Crystal record: Mn2CoPd8 (C2/m)

This crystal was derived from Fe2CoNi8 (C2/m) by replacing Ni by Pd, then replacing Fe by Mn.

Method
The geometry is from PBEsol (VASP, 500 eV cutoff) under symmetry constraints. Single-point runs followed with r2SCAN (VASP) and MVS (VASP). Values from the machine-learned potential MACE-MPA-0 follow a separate relaxation.

Computing times, on virtual CPUs of a shared Intel Xeon server
Method | k-points | One run
PBEsol (VASP) | 8×5×8 | not given
r2SCAN (VASP) | 8×5×8 | not given
MVS (VASP) | 8×5×8 | not given
MACE-MPA-0 | n/a | under 1 s on 1 CPU
PBEsol+DMFT (w2dynamics) | 10×6×10 | 43 min on 16 CPUs
One run is the wall time to compute the 11-atom cell from scratch, at fixed geometry with those k-points, plus any analysis of its bands, orbitals and charges, which differs between methods. DMFT's k-points and times are for primitive cells, which can have fewer atoms, and one run covers its bands and all the iterations of its loop.

The formation energy's elemental references include antiferromagnetic fcc Mn. MVS is the meta-GGA “made very simple”, a forerunner of SCAN. The density of states is a broadened average over interpolated bands, and can be 20% or more from the value at the Fermi level itself. The spins were started parallel, and another order may lie lower.

Structure
The crystal is monoclinic, C2/m (No. 12), with a = 13.850 Å, b = 3.833 Å, c = 6.019 Å, β = 104.5°. Its sites are Mn 4i (0.6366, 0, 0.181); Co 2a (0, 0, 0); Pd 4i (0.0895, 0, 0.443), 4i (0.8217, 0, 0.088), 4i (0.2734, 0, 0.364), 4i (0.4573, 0, 0.257).

Stability
At 0 K, MACE-MPA-0 finds no imaginary vibration in a supercell of 44 atoms.

Properties
Property | Method and value
Formation energy (eV/atom) | PBEsol gives −0.090, MACE-MPA-0 gives −0.146
Spin moment per atom (μB) | PBEsol gives 1.05, r2SCAN gives 1.13, MVS gives 1.14
Volume per atom (Å³) | PBEsol gives 14.06, MACE-MPA-0 gives 14.98
Bulk modulus (GPa) | MACE-MPA-0 gives 147
Density of states within 0.4 eV of E_F (states/eV per atom) | PBEsol gives 1.06, r2SCAN gives 0.62, MVS gives 0.72

It has no band gap in PBEsol. Dynamical mean-field theory (PBEsol+DMFT in w2dynamics; U = 7.3 eV and J = 0.88 eV on Co d; U = 6 eV and J = 0.76 eV on Mn d; U = 5.1 eV and J = 0.7 eV on Pd d) describes the paramagnet at 600 K. Such results depend on U and J. The paramagnet is a bad metal, in which d electrons of Mn and Co scatter too strongly to form quasiparticles, so it has no mass enhancement. It has unscreened d moments of up to 4.0 μB.